Relaxed structures: In4Se3S

The amount of Cd in a sheet of In4Se3S was varied, by putting it in place of one In atom (site 4 of 4) in cells of 32, 16 and 8 atoms. In each cell the atoms and the in-plane lattice relaxed.

A sheet of In4Se3S, relaxed in PBEsol (GPAW):
8
Lattice="3.948 0 0 0 6.8297 0 0 0 18.3884" pbc="T T F"
Se 0 4.555 6.489
S 1.974 1.14 6.665
In 0 2.26 7.794
In 1.974 5.711 7.797
In 0 2.275 10.561
In 1.974 5.693 10.563
Se 1.974 1.14 11.873
Se 0 4.553 11.869

Cd substituting for In (site 4 of 4) in a sheet of In4Se3S, 6.25% Cd, spin-polarized, relaxed in PBEsol (GPAW):
32
Lattice="7.9377 6.8757 0 -7.9377 6.8757 0 0 0 18.3884" pbc="T T F"
Se -3.96 4.585 6.459
Se 3.96 4.585 6.459
Se 0 11.451 6.479
Se 0 4.597 6.597
S -1.983 8.031 6.632
S 1.983 8.031 6.632
S -5.951 8.014 6.758
S 5.951 8.014 6.758
In 0 2.268 7.838
In -5.944 5.696 7.798
In 5.944 5.696 7.798
In -2.032 5.79 7.805
In 2.032 5.79 7.805
In 0 9.14 7.774
In -3.93 9.174 7.792
In 3.93 9.174 7.792
In 0 9.156 10.548
In -5.936 5.689 10.559
In 5.936 5.689 10.559
In -2.014 5.772 10.567
In 2.014 5.772 10.567
In -3.948 9.176 10.555
In 3.948 9.176 10.555
Cd 0 2.29 10.688
Se 0 4.653 11.774
Se -5.9 7.98 11.787
Se 5.9 7.98 11.787
Se 0 11.445 11.84
Se -3.952 4.57 11.869
Se 3.952 4.57 11.869
Se -1.977 8.051 11.871
Se 1.977 8.051 11.871

Cd substituting for In (site 4 of 4) in a sheet of In4Se3S, 12.5% Cd, spin-polarized, relaxed in PBEsol (GPAW):
16
Lattice="-3.9973 6.9213 0 -3.9973 -6.9213 0 0 0 18.3884" pbc="T T F"
Se -3.997 -2.301 6.547
Se -3.997 4.614 6.48
S -5.996 1.154 6.722
S -1.999 1.154 6.722
In -3.997 -4.634 7.804
In -6.019 -1.144 7.808
In -1.975 -1.144 7.808
In -3.997 2.312 7.807
Cd -3.997 -4.613 10.641
In -5.997 -1.151 10.567
In -1.998 -1.151 10.567
In -3.997 2.304 10.567
Se -3.997 -2.28 11.782
Se -5.975 1.143 11.786
Se -2.019 1.143 11.786
Se -3.997 4.613 11.827

Cd substituting for In (site 4 of 4) in a sheet of In4Se3S, 25% Cd, relaxed in PBEsol (GPAW):
8
Lattice="4.0557 0 0 0 6.9987 0 0 0 18.3884" pbc="T T F"
Se 0 4.64 6.554
S 2.028 1.144 6.782
In 0 2.292 7.839
In 2.028 5.809 7.822
Cd 0 2.386 10.633
In 2.028 5.833 10.577
Se 2.028 1.178 11.632
Se 0 4.722 11.772
